Trigonal Ni2W2S3Se5 from first principles

Ni2W2S3Se5 was built from Sn2Mo2S3Se5 (P3m1; itself made from SnSe2 by substitution) by replacing Mo by W, then replacing Sn by Ni.

How was it computed?
r2SCAN+rVV10: meta-GGA DFT (VASP), gave the structure

Computing times, on virtual CPUs of a shared Intel Xeon server
Method | k-points | One run
r2SCAN+rVV10 (VASP) | 11×11×2 | not given
HSE06 (VASP) | 6×6×1 | not given
PBEsol+DMFT (w2dynamics) | 12×12×2 | 14 min on 8 CPUs
One run is the wall time to compute the 12-atom cell from scratch, at fixed geometry with those k-points, plus any analysis of its bands, orbitals and charges, which differs between methods. DMFT's k-points and times are for primitive cells, which can have fewer atoms, and one run covers its bands and all the iterations of its loop.

A machine-learned potential finds that this structure, once disturbed, distorts and gains at least 71 meV per atom. The properties listed below are for a state with no moment on Ni. The formation energy's elemental references include the S8 molecule.

Where are the atoms?
The crystal is trigonal (P3m1). Its primitive cell in POSCAR format:
Ni2W2S3Se5
1.0
3.3625 0 0
-1.6812 2.912 0
0 0 23.2801
S Se W Ni
3 5 2 2
Direct
0.3333 0.6667 0.0715
0.3333 0.6667 0.3043
0.3333 0.6667 0.5614
0.6667 0.3333 0.1983
0.6667 0.3333 0.4272
0.6667 0.3333 0.6887
0.6667 0.3333 0.9374
0.3333 0.6667 0.8026
0 0 0.0091
0 0 0.499
0 0 0.2549
0 0 0.7456

W has 3 S at 2.42 to 2.43 and 3 Se at 2.56 Å.

What does the calculation predict?
Property | r2SCAN+rVV10
Formation energy (eV/atom) | −0.398
Volume per atom (Å³) | 19.00

It has no band gap in r2SCAN+rVV10. Dynamical mean-field theory (PBEsol+DMFT in w2dynamics; U = 8.5 eV and J = 0.93 eV on Ni d; a static U of 3 eV on S p and 3 eV on Se p) describes the paramagnet at 600 K. Such results depend on U and J, and some true Mott insulators stay metals. The paramagnet is a Fermi liquid. It has a mass enhancement of 1.1 and no large unscreened d moment.